Relaxed structures: KLaZr2O6

In KLaZr2O6, every Zr atom was replaced by Ti, Sn or Hf. Each began in the structure of KLaZr2O6, and the atoms and the lattice relaxed within its symmetry.

KLaZr2O6 (Amm2), unstable to distortion according to a learned potential, relaxed in PBEsol (GPAW):
{"group": "Amm2", "cell": {"a": 8.288, "b": 5.778, "c": 5.818}, "sites": [["K", "2a", 0, 0, 0.9989], ["La", "2b", 0.5, 0, 0.9638], ["O", "2a", 0, 0, 0.5087], ["O", "2b", 0.5, 0, 0.5291], ["O", "8f", 0.2823, 0.2444, 0.764], ["Zr", "4c", 0.2472, 0, 0.5006]]}

KLaZr2O6 (Amm2), unstable to distortion according to a learned potential, relaxed in rVV10+U (our DFT code):
{"group": "Amm2", "cell": {"a": 8.402, "b": 5.868, "c": 5.9}, "sites": [["K", "2a", 0, 0, 0.0003], ["La", "2b", 0.5, 0, 0.9684], ["O", "2a", 0, 0, 0.5082], ["O", "2b", 0.5, 0, 0.5279], ["O", "8f", 0.2811, 0.2456, 0.7627], ["Zr", "4c", 0.2466, 0, 0.501]]}

KLaTi2O6 (Amm2), relaxed in rVV10+U (our DFT code):
{"group": "Amm2", "cell": {"a": 7.929, "b": 5.585, "c": 5.585}, "sites": [["K", "2a", 0, 0, 0.0057], ["La", "2b", 0.5, 0, 0.0057], ["O", "2a", 0, 0, 0.5058], ["O", "2b", 0.5, 0, 0.5059], ["O", "8f", 0.2704, 0.25, 0.2558], ["Ti", "4c", 0.2428, 0, 0.5057]]}

KLaSn2O6 (P4/mmm), unstable to distortion according to a learned potential, relaxed in PBEsol (GPAW):
{"group": "P4/mmm", "cell": {"a": 4.04, "c": 8.157}, "sites": [["K", "1a", 0, 0, 0], ["La", "1b", 0, 0, 0.5], ["O", "1c", 0.5, 0.5, 0], ["O", "1d", 0.5, 0.5, 0.5], ["O", "4i", 0, 0.5, 0.2832], ["Sn", "2h", 0.5, 0.5, 0.246]]}

KLaSn2O6 (P4/mmm), unstable to distortion according to a learned potential, relaxed in rVV10+U (our DFT code):
{"group": "P4/mmm", "cell": {"a": 4.103, "c": 8.297}, "sites": [["K", "1a", 0, 0, 0], ["La", "1b", 0, 0, 0.5], ["O", "1c", 0.5, 0.5, 0], ["O", "1d", 0.5, 0.5, 0.5], ["O", "4i", 0, 0.5, 0.2835], ["Sn", "2h", 0.5, 0.5, 0.2453]]}

KLaSn2O6 (P4/mmm), unstable to distortion according to a learned potential, relaxed in PBE (CP2K):
{"group": "P4/mmm", "cell": {"a": 4.116, "c": 8.332}, "sites": [["K", "1a", 0, 0, 0], ["La", "1b", 0, 0, 0.5], ["O", "1c", 0.5, 0.5, 0], ["O", "1d", 0.5, 0.5, 0.5], ["O", "4i", 0, 0.5, 0.2854], ["Sn", "2h", 0.5, 0.5, 0.2455]]}

KLaHf2O6 (Amm2), unstable to distortion according to a learned potential, relaxed in rVV10+U (our DFT code):
{"group": "Amm2", "cell": {"a": 8.353, "b": 5.842, "c": 5.861}, "sites": [["Hf", "4c", 0.2464, 0, 0.5028], ["K", "2a", 0, 0, 0.0028], ["La", "2b", 0.5, 0, 0.9778], ["O", "2a", 0, 0, 0.5077], ["O", "2b", 0.5, 0, 0.5236], ["O", "8f", 0.2801, 0.2475, 0.7601]]}

KLaHf2O6 (Amm2), unstable to distortion according to a learned potential, relaxed in PBE (CP2K):
{"group": "Amm2", "cell": {"a": 8.258, "b": 5.789, "c": 5.808}, "sites": [["Hf", "4c", 0.2464, 0, 0.5029], ["K", "2a", 0, 0, 0.0033], ["La", "2b", 0.5, 0, 0.9785], ["O", "2a", 0, 0, 0.507], ["O", "2b", 0.5, 0, 0.5226], ["O", "8f", 0.2787, 0.2477, 0.7602]]}

KLaTi2O6 (Amm2), held on the lattice of KLaZr2O6, relaxed in PBEsol (GPAW):
{"group": "Amm2", "cell": {"a": 8.288, "b": 5.778, "c": 5.818}, "sites": [["K", "2a", 0, 0, 0.9854], ["La", "2b", 0.5, 0, 0.9526], ["O", "2a", 0, 0, 0.5007], ["O", "2b", 0.5, 0, 0.5438], ["O", "8f", 0.2726, 0.2453, 0.2803], ["Ti", "4c", 0.2426, 0, 0.4771]]}

KLaTi2O6 (Amm2), held on the lattice of KLaZr2O6, relaxed in rVV10+U (our DFT code):
{"group": "Amm2", "cell": {"a": 8.402, "b": 5.868, "c": 5.9}, "sites": [["K", "2a", 0, 0, 0.9845], ["La", "2b", 0.5, 0, 0.9564], ["O", "2a", 0, 0, 0.5011], ["O", "2b", 0.5, 0, 0.5435], ["O", "8f", 0.2725, 0.2449, 0.2793], ["Ti", "4c", 0.242, 0, 0.4776]]}
